Relaxed structures: SrSn

In SrSn, every Sn atom was replaced by Si or Pb. Each began in the structure of SrSn, and the atoms and the lattice relaxed within its symmetry.

SrSn (Cmcm), relaxed in PBEsol (VASP):
{"group": "Cmcm", "cell": {"a": 5.002, "b": 12.005, "c": 4.487}, "sites": [["Sn", "4c", 0, 0.421, 0.75], ["Sr", "4c", 0, 0.1361, 0.75]]}

SrSn (Cmcm), relaxed in LDA (GPAW):
{"group": "Cmcm", "cell": {"a": 4.94, "b": 11.84, "c": 4.43}, "sites": [["Sn", "4c", 0, 0.4208, 0.75], ["Sr", "4c", 0, 0.1362, 0.75]]}

SrSn (Cmcm), relaxed in LAK (VASP):
{"group": "Cmcm", "cell": {"a": 5.181, "b": 12.165, "c": 4.602}, "sites": [["Sn", "4c", 0, 0.4201, 0.75], ["Sr", "4c", 0, 0.1328, 0.75]]}

SrPb (Cmcm), relaxed in PBEsol (VASP):
{"group": "Cmcm", "cell": {"a": 5.037, "b": 12.191, "c": 4.613}, "sites": [["Pb", "4c", 0, 0.4155, 0.75], ["Sr", "4c", 0, 0.134, 0.75]]}

SrPb (Cmcm), relaxed in LDA (GPAW):
{"group": "Cmcm", "cell": {"a": 4.966, "b": 11.995, "c": 4.55}, "sites": [["Pb", "4c", 0, 0.4154, 0.75], ["Sr", "4c", 0, 0.134, 0.75]]}

SrPb (Cmcm), relaxed in LAK (VASP):
{"group": "Cmcm", "cell": {"a": 5.211, "b": 12.463, "c": 4.775}, "sites": [["Pb", "4c", 0, 0.4132, 0.75], ["Sr", "4c", 0, 0.13, 0.75]]}

SrPb (Cmcm), held on the lattice of SrSn, relaxed in PBEsol (VASP):
{"group": "Cmcm", "cell": {"a": 5.002, "b": 12.005, "c": 4.487}, "sites": [["Pb", "4c", 0, 0.4142, 0.75], ["Sr", "4c", 0, 0.1345, 0.75]]}

SrPb (Cmcm), held on the lattice of SrSn, relaxed in LDA (GPAW):
{"group": "Cmcm", "cell": {"a": 4.939, "b": 11.841, "c": 4.43}, "sites": [["Pb", "4c", 0, 0.4142, 0.75], ["Sr", "4c", 0, 0.1345, 0.75]]}
